Relaxed structures: Ti2N

Biaxial strain was applied to Ti2N in the (001) plane. Positive strain is tensile. The atoms and the rest of the lattice relaxed, so that the only stress is the imposed one.

Ti2N (I41/amd), relaxed in HSE12s (our DFT code):
{"group": "I4_1/amd", "origin": 2, "cell": {"a": 4.093, "c": 8.788}, "sites": [["N", "4b", 0, 0.25, 0.375], ["Ti", "8e", 0, 0.25, 0.1445]]}

Ti2N (I41/amd), -1% biaxial strain in the (001) plane, relaxed in r2SCAN (our DFT code):
{"group": "I4_1/amd", "origin": 2, "cell": {"a": 4.087, "c": 8.905}, "sites": [["N", "4b", 0, 0.25, 0.375], ["Ti", "8e", 0, 0.25, 0.1443]]}

Ti2N (I41/amd), -1% biaxial strain in the (001) plane, relaxed in HSE06 (our DFT code):
{"group": "I4_1/amd", "origin": 2, "cell": {"a": 4.063, "c": 8.86}, "sites": [["N", "4b", 0, 0.25, 0.375], ["Ti", "8e", 0, 0.25, 0.1451]]}

Ti2N (I41/amd), +1% biaxial strain in the (001) plane, relaxed in r2SCAN (our DFT code):
{"group": "I4_1/amd", "origin": 2, "cell": {"a": 4.17, "c": 8.801}, "sites": [["N", "4b", 0, 0.25, 0.375], ["Ti", "8e", 0, 0.25, 0.1433]]}

Ti2N (I41/amd), +1% biaxial strain in the (001) plane, relaxed in HSE06 (our DFT code):
{"group": "I4_1/amd", "origin": 2, "cell": {"a": 4.146, "c": 8.767}, "sites": [["N", "4b", 0, 0.25, 0.375], ["Ti", "8e", 0, 0.25, 0.1444]]}

Ti2N (I41/amd), +2% biaxial strain in the (001) plane, relaxed in r2SCAN (our DFT code):
{"group": "I4_1/amd", "origin": 2, "cell": {"a": 4.211, "c": 8.746}, "sites": [["N", "4b", 0, 0.25, 0.375], ["Ti", "8e", 0, 0.25, 0.1428]]}

Ti2N (I41/amd), +2% biaxial strain in the (001) plane, relaxed in HSE06 (our DFT code):
{"group": "I4_1/amd", "origin": 2, "cell": {"a": 4.187, "c": 8.721}, "sites": [["N", "4b", 0, 0.25, 0.375], ["Ti", "8e", 0, 0.25, 0.144]]}

Ti2N (I41/amd), +2% biaxial strain in the (001) plane, relaxed in HSE12s (our DFT code):
{"group": "I4_1/amd", "origin": 2, "cell": {"a": 4.175, "c": 8.695}, "sites": [["N", "4b", 0, 0.25, 0.375], ["Ti", "8e", 0, 0.25, 0.1439]]}

Ti2N (I41/amd), +2% biaxial strain in the (001) plane, relaxed in LDA (CP2K):
{"group": "I4_1/amd", "origin": 2, "cell": {"a": 4.157, "c": 8.595}, "sites": [["N", "4b", 0, 0.25, 0.375], ["Ti", "8e", 0, 0.25, 0.1424]]}

Ti2N (I41/amd), +2% biaxial strain in the (001) plane, other dimensions held, relaxed in r2SCAN (our DFT code):
{"group": "I4_1/amd", "origin": 2, "cell": {"a": 4.211, "c": 8.854}, "sites": [["N", "4b", 0, 0.25, 0.375], ["Ti", "8e", 0, 0.25, 0.1443]]}

Ti2N (I41/amd), +2% biaxial strain in the (001) plane, other dimensions held, relaxed in HSE06 (our DFT code):
{"group": "I4_1/amd", "origin": 2, "cell": {"a": 4.187, "c": 8.813}, "sites": [["N", "4b", 0, 0.25, 0.375], ["Ti", "8e", 0, 0.25, 0.1452]]}
